Relaxed structures: NaNpCO5

One point defect at a time was put into NaNpCO5: O vacancy (site 3 of 4); O vacancy (site 4 of 4). The perfect cell has 32 atoms. In each cell the atoms and the lattice relaxed.

A neutral O vacancy (site 3 of 4) in NaNpCO5 (Pmn21), 32-atom cell, spin-polarized, relaxed in PBEsol:
31
Lattice="-4.8561 4.3363 0.0259 4.8561 4.3363 0.0259 0 -4.4013 -11.0977" pbc="T T T"
Na -0.109 -1.23 -11.062
Na 0.109 3.106 -11.037
O -0.01 -3.414 -10.105
O 0.01 0.922 -10.079
O -1.288 -1.244 -8.386
O 1.288 -1.236 -8.367
O 1.288 3.093 -8.36
C -2.428 -0.685 -8.265
O -1.288 3.1 -8.342
C 2.428 -0.681 -8.233
Np -0.001 0.977 -8.236
Np 0.001 5.313 -8.21
O -2.428 0.591 -7.991
O 2.428 0.592 -7.941
O -0.008 1.069 -6.392
O 0.008 5.405 -6.367
Na 2.428 1.42 -5.709
Na -2.428 1.016 -5.638
O 2.428 3.363 -4.569
O 1.154 1.128 -3.006
O -1.128 1.178 -2.96
O -1.154 5.464 -2.98
O 1.128 5.515 -2.934
C 0.003 0.601 -2.815
C -0.003 4.937 -2.789
Np 2.428 3.275 -2.714
Np -2.428 3.292 -2.596
O -0.004 -0.657 -2.47
O 0.004 3.679 -2.444
O 2.428 3.153 -0.895
O -2.428 3.224 -0.72

A neutral O vacancy (site 4 of 4) in NaNpCO5 (Pmn21), 32-atom cell, spin-polarized, relaxed in PBEsol:
31
Lattice="-4.8266 4.3107 -0.0014 4.8138 4.2965 0.0044 -0.0007 -4.3078 -11.0467" pbc="T T T"
O -0.024 -3.35 -10.081
O -0.03 0.988 -10.061
O -1.318 -1.184 -8.404
O 1.344 -1.197 -8.376
C 2.52 -0.677 -8.253
O 1.213 3.133 -8.347
C -2.445 -0.613 -8.244
Np 0.008 1.011 -8.224
Np -0.045 5.33 -8.237
O 2.445 0.605 -8.006
O -2.425 0.657 -7.967
O 0.036 1.083 -6.405
O -0.041 5.435 -6.411
Na -2.478 1.226 -5.575
Na 2.434 1.156 -5.563
O -2.405 3.347 -4.553
O 2.398 3.343 -4.588
O -1.14 1.18 -2.88
O 1.135 1.177 -2.886
O -1.146 5.483 -2.885
O 1.128 5.479 -2.907
C -0.003 0.623 -2.745
Np -2.417 3.286 -2.713
Np 2.401 3.279 -2.746
C -0.009 4.928 -2.744
O -0.003 -0.648 -2.457
O -0.007 3.663 -2.43
O -2.43 3.188 -0.888
O 2.403 3.18 -0.919
Na -0.054 7.438 -0.062
Na 0.04 3.127 -0.027
